Relaxed structures: HfTiNi2

Films of HfTiNi2 with (010) faces were cut to different thicknesses. Each has the bulk's composition, and bare surfaces. Indices refer to the conventional cell of the ordered crystal (P21/m). The in-plane lattice was held at the bulk's, and all atoms relaxed.

HfTiNi2 (P21/m), relaxed in PBEsol:
{"group": "P2_1/m", "cell": {"a": 5.0, "b": 3.959, "c": 6.197, "beta": 108.76}, "sites": [["Hf", "2e", 0.2212, 0.75, 0.4263], ["Ni", "2e", 0.3304, 0.25, 0.1808], ["Ni", "2e", 0.3333, 0.25, 0.7322], ["Ti", "2e", 0.2121, 0.75, 0.9285]]}

HfTiNi2 (P21/m), relaxed in r2SCAN+rVV10:
{"group": "P2_1/m", "cell": {"a": 5.135, "b": 3.994, "c": 6.158, "beta": 112.36}, "sites": [["Hf", "2e", 0.2197, 0.75, 0.4169], ["Ni", "2e", 0.3249, 0.25, 0.1749], ["Ni", "2e", 0.3366, 0.25, 0.7234], ["Ti", "2e", 0.2191, 0.75, 0.9188]]}

The (010) surface of HfTiNi2 (P21/m), 4.0 Å film, relaxed in r2SCAN:
8
Lattice="6.1796 -0.2258 0 -1.7734 4.836 0 0 0 14.9795" pbc="T T F"
Ni 0.557 1.411 6.545
Ni 3.815 1.413 6.561
Hf 2.219 3.608 6.593
Ti -0.894 3.695 6.662
Ti 5.301 0.915 8.318
Hf 2.187 1.003 8.387
Ni 0.591 3.197 8.419
Ni 3.849 3.199 8.435

The (010) surface of HfTiNi2 (P21/m), 4.0 Å film, relaxed in PBEsol:
8
Lattice="6.1963 -0.0005 0 -1.6056 4.7343 0 0 0 14.9795" pbc="T T F"
Ni 0.665 1.457 6.542
Ni 3.931 1.544 6.558
Hf 2.296 3.667 6.601
Ti -0.819 3.663 6.686
Ti 5.409 1.071 8.294
Hf 2.295 1.067 8.378
Ni 0.66 3.189 8.421
Ni 3.926 3.277 8.437

The (010) surface of HfTiNi2 (P21/m), 4.0 Å film, relaxed in r2SCAN+rVV10:
8
Lattice="6.1544 -0.2292 0 -1.7694 4.8202 0 0 0 14.9795" pbc="T T F"
Ni 0.55 1.409 6.546
Ni 3.796 1.406 6.56
Hf 2.21 3.593 6.587
Ti -0.889 3.684 6.654
Ti 5.274 0.907 8.325
Hf 2.175 0.998 8.392
Ni 0.589 3.185 8.419
Ni 3.835 3.182 8.434

The (010) surface of HfTiNi2 (P21/m), 5.9 Å film, relaxed in r2SCAN:
12
Lattice="6.1796 -0.2258 0 -1.7734 4.836 0 0 0 16.959" pbc="T T F"
Ni 0.489 1.493 6.545
Ti -0.861 3.7 6.46
Ni 3.811 1.502 6.593
Hf 2.242 3.643 6.715
Hf 2.162 0.943 8.48
Ti 5.278 0.913 8.48
Ni 0.439 3.166 8.48
Ni 4.058 3.177 8.48
Hf 2.242 3.643 10.244
Ni 0.489 1.493 10.414
Ni 3.811 1.502 10.366
Ti -0.861 3.7 10.499

The (010) surface of HfTiNi2 (P21/m), 5.9 Å film, relaxed in PBEsol:
12
Lattice="6.1963 -0.0005 0 -1.6056 4.7343 0 0 0 16.959" pbc="T T F"
Ti -0.821 3.696 6.529
Ni 0.613 1.559 6.564
Ni 3.971 1.594 6.593
Hf 2.307 3.667 6.7
Hf 2.282 1.043 8.48
Ti 5.416 1.011 8.48
Ni 0.505 3.193 8.48
Ni 4.093 3.216 8.48
Hf 2.307 3.667 10.259
Ni 0.613 1.559 10.395
Ni 3.971 1.594 10.366
Ti -0.821 3.696 10.43

The (010) surface of HfTiNi2 (P21/m), 5.9 Å film, relaxed in r2SCAN+rVV10:
12
Lattice="6.1544 -0.2292 0 -1.7694 4.8202 0 0 0 16.959" pbc="T T F"
Ni 0.485 1.487 6.544
Ti -0.858 3.693 6.457
Ni 3.792 1.492 6.592
Hf 2.231 3.628 6.711
Hf 2.152 0.938 8.48
Ti 5.254 0.903 8.48
Ni 0.438 3.152 8.48
Ni 4.04 3.164 8.48
Hf 2.231 3.628 10.248
Ni 0.485 1.487 10.415
Ni 3.792 1.492 10.367
Ti -0.858 3.693 10.502

The (010) surface of HfTiNi2 (P21/m), 7.9 Å film, relaxed in r2SCAN:
16
Lattice="6.1796 -0.2258 0 -1.7734 4.836 0 0 0 18.9385" pbc="T T F"
Ni 0.55 1.454 6.527
Ti -0.853 3.657 6.52
Ni 3.834 1.417 6.567
Hf 2.246 3.558 6.669
Ti 5.318 0.824 8.39
Hf 2.2 0.94 8.515
Ni 0.464 3.127 8.472
Ni 3.991 3.077 8.462
Hf 2.206 3.671 10.423
Ni 0.415 1.533 10.476
Ni 3.942 1.484 10.467
Ti -0.912 3.787 10.549
Hf 2.16 1.052 12.269
Ti 5.259 0.953 12.418
Ni 0.572 3.193 12.371
Ni 3.856 3.156 12.411

The (010) surface of HfTiNi2 (P21/m), 7.9 Å film, relaxed in PBEsol:
16
Lattice="6.1963 -0.0005 0 -1.6056 4.7343 0 0 0 18.9385" pbc="T T F"
Ni 0.656 1.507 6.549
Ni 3.94 1.542 6.586
Ti -0.813 3.63 6.553
Hf 2.301 3.625 6.705
Ti 5.43 0.955 8.381
Hf 2.282 1.027 8.521
Ni 0.515 3.145 8.483
Ni 4.078 3.152 8.484
Hf 2.309 3.707 10.417
Ni 0.512 1.581 10.455
Ni 4.076 1.589 10.456
Ti -0.84 3.779 10.557
Hf 2.289 1.109 12.233
Ti 5.404 1.104 12.386
Ni 0.651 3.192 12.353
Ni 3.935 3.227 12.389

The (010) surface of HfTiNi2 (P21/m), 7.9 Å film, relaxed in r2SCAN+rVV10:
16
Lattice="6.1544 -0.2292 0 -1.7694 4.8202 0 0 0 18.9385" pbc="T T F"
Ni 0.548 1.451 6.53
Ti -0.848 3.65 6.516
Ni 3.811 1.411 6.568
Hf 2.235 3.549 6.667
Ti 5.294 0.816 8.393
Hf 2.188 0.935 8.517
Ni 0.463 3.116 8.474
Ni 3.974 3.066 8.463
Hf 2.197 3.656 10.421
Ni 0.411 1.525 10.475
Ni 3.922 1.476 10.464
Ti -0.909 3.775 10.545
Hf 2.15 1.042 12.272
Ti 5.233 0.941 12.422
Ni 3.837 3.14 12.409
Ni 0.574 3.181 12.371

The (010) surface of HfTiNi2 (P21/m), 9.9 Å film, relaxed in r2SCAN:
20
Lattice="6.1796 -0.2258 0 -1.7734 4.836 0 0 0 20.9181" pbc="T T F"
Ni 0.511 1.484 6.523
Ti -0.877 3.7 6.511
Ni 3.839 1.46 6.552
Hf 2.234 3.602 6.644
Ti 5.301 0.867 8.418
Ni 0.477 3.17 8.448
Hf 2.194 0.973 8.472
Ni 3.957 3.12 8.451
Ni 3.889 1.513 10.459
Ni 0.478 1.578 10.459
Hf 2.199 3.663 10.459
Ti -0.917 3.811 10.459
Hf 2.194 0.973 12.446
Ti 5.301 0.867 12.5
Ni 3.957 3.12 12.467
Ni 0.477 3.17 12.47
Hf 2.234 3.602 14.274
Ni 0.511 1.484 14.395
Ni 3.839 1.46 14.366
Ti -0.877 3.7 14.407

The (010) surface of HfTiNi2 (P21/m), 9.9 Å film, relaxed in PBEsol:
20
Lattice="6.1963 -0.0005 0 -1.6056 4.7343 0 0 0 20.9181" pbc="T T F"
Ni 0.628 1.54 6.554
Ni 3.962 1.569 6.581
Ti -0.822 3.687 6.569
Hf 2.303 3.651 6.687
Ti 5.419 0.999 8.41
Hf 2.29 1.052 8.502
Ni 0.54 3.182 8.475
Ni 4.05 3.19 8.478
Ni 0.547 1.603 10.459
Ni 4.042 1.603 10.459
Hf 2.31 3.694 10.459
Ti -0.839 3.792 10.459
Hf 2.29 1.052 12.416
Ni 0.54 3.182 12.443
Ni 4.05 3.19 12.44
Ti 5.419 0.999 12.508
Hf 2.303 3.651 14.231
Ni 3.962 1.569 14.337
Ti -0.822 3.687 14.349
Ni 0.628 1.54 14.364

The (010) surface of HfTiNi2 (P21/m), 9.9 Å film, relaxed in r2SCAN+rVV10:
20
Lattice="6.1544 -0.2292 0 -1.7694 4.8202 0 0 0 20.9181" pbc="T T F"
Ni 0.509 1.48 6.527
Ti -0.872 3.693 6.511
Ni 3.817 1.451 6.555
Hf 2.223 3.59 6.644
Ti 5.277 0.857 8.422
Hf 2.183 0.967 8.478
Ni 3.94 3.106 8.455
Ni 0.476 3.158 8.453
Ni 3.871 1.503 10.459
Ni 0.47 1.569 10.459
Hf 2.189 3.649 10.459
Ti -0.914 3.8 10.459
Hf 2.183 0.967 12.44
Ti 5.277 0.857 12.496
Ni 3.94 3.106 12.463
Ni 0.476 3.158 12.465
Hf 2.223 3.59 14.274
Ni 0.509 1.48 14.391
Ni 3.817 1.451 14.363
Ti -0.872 3.693 14.407
